Relaxed structures: NbW2S6

Biaxial strain was applied to a sheet of NbW2S6 in its plane. Positive strain is tensile. Only the atoms relaxed in the strained cells.

A sheet of NbW2S6, relaxed in PBEsol (VASP):
9
Lattice="8.4976 -0.0018 0 -0.606 3.1532 0 0 0 16.1502" pbc="T T F"
S 3.597 0.691 6.509
S 0.619 1.754 6.529
S 6.115 2.81 6.533
W 1.811 0.348 8.074
W 7.317 1.406 8.074
Nb 4.226 2.447 8.074
S 3.597 0.691 9.639
S 0.619 1.754 9.619
S 6.115 2.81 9.615

A sheet of NbW2S6, -2% biaxial strain in its plane, relaxed in PBEsol (VASP):
9
Lattice="8.3279 -0.0017 0 -0.5939 3.0902 0 0 0 16.1502" pbc="T T F"
S 3.529 0.678 6.483
S 0.606 1.719 6.502
S 5.989 2.753 6.507
W 1.772 0.341 8.074
W 7.171 1.378 8.074
Nb 4.145 2.399 8.074
S 0.606 1.719 9.646
S 5.989 2.753 9.641
S 3.529 0.678 9.665

A sheet of NbW2S6, -1% biaxial strain in its plane, relaxed in PBEsol (VASP):
9
Lattice="8.4129 -0.0017 0 -0.5999 3.1218 0 0 0 16.1502" pbc="T T F"
S 3.563 0.685 6.497
S 0.612 1.736 6.516
S 6.052 2.782 6.52
W 1.792 0.344 8.074
W 7.243 1.392 8.074
Nb 4.186 2.423 8.074
S 0.612 1.736 9.632
S 6.052 2.782 9.627
S 3.563 0.685 9.651

A sheet of NbW2S6, +1% biaxial strain in its plane, relaxed in PBEsol (VASP):
9
Lattice="8.5829 -0.0018 0 -0.6121 3.1848 0 0 0 16.1502" pbc="T T F"
S 3.63 0.698 6.521
S 0.625 1.771 6.542
S 6.178 2.838 6.546
W 1.83 0.352 8.074
W 7.392 1.421 8.074
Nb 4.268 2.471 8.074
S 3.63 0.698 9.627
S 0.625 1.771 9.606
S 6.178 2.838 9.602

A sheet of NbW2S6, +2% biaxial strain in its plane, relaxed in PBEsol (VASP):
9
Lattice="8.6678 -0.0018 0 -0.6181 3.2164 0 0 0 16.1502" pbc="T T F"
S 3.664 0.704 6.533
S 0.631 1.789 6.554
S 6.241 2.867 6.558
W 1.849 0.355 8.074
W 7.467 1.435 8.074
Nb 4.309 2.496 8.074
S 3.664 0.704 9.615
S 0.631 1.789 9.594
S 6.241 2.867 9.59
